Crystal record: Sn2HfZrO6 (Fm-3m)

Sn2HfZrO6 was derived from Sr2HfZrO6 (Fm-3m) by replacing Sr by Sn.

Method
Structure relaxed by PBEsol in the program VASP. Also run on that structure: the hybrid HSE06@PBE (GPAW) and LAK (VASP). Relaxed separately: the machine-learned potential MACE-MPA-0.

Computing times, on virtual CPUs of a shared server
Method | k-points | One run
PBEsol (VASP) | 5×5×5 | not given
LAK (VASP) | 5×5×5 | not given
HSE06@PBE (GPAW) | 3×3×3 | 1.8 min on 4 CPUs
MACE-MPA-0 | n/a | under 1 s on 1 CPU
One run is the wall time to compute the 10-atom cell from scratch, at fixed geometry with those k-points, plus any analysis of its bands, orbitals and charges, which differs between methods.

A machine-learned potential finds that this structure, once disturbed, distorts and gains at least 116 meV per atom.

Properties
Property | Method and value
Band gap (eV) | PBEsol gives 1.69, HSE06@PBE gives 2.74, LAK gives 2.33
Formation energy (eV/atom) | PBEsol gives −2.471, MACE-MPA-0 gives −2.502
Volume per atom (Å³) | PBEsol gives 13.91, MACE-MPA-0 gives 14.45
Harmonic-mean electron mass (m_e) | PBEsol gives 0.239
Harmonic-mean hole mass (m_e) | PBEsol gives 0.38
Highest TO phonon at Γ (cm⁻¹) | PBEsol gives 858, MACE-MPA-0 gives 817

In PBEsol the gap is direct; the valence edge is mainly O p and Sn s; the conduction edge is mainly Sn p.

Stability
At 0 K, PBEsol finds it unstable, with imaginary vibration at the zone centre (down to 201i cm⁻¹).

Structure
{"space_group": "Fm-3m (No. 225)", "abc_angstrom": [8.225, 8.225, 8.225], "angles": [90, 90, 90], "sites": [["O", "24e", 0, 0, 0.2488], ["Sn", "8c", 0.25, 0.25, 0.25], ["Zr", "4b", 0, 0, 0.5], ["Hf", "4a", 0, 0, 0]]}

Hf has 6 O at 2.05 Å; Zr has 6 O at 2.07 Å.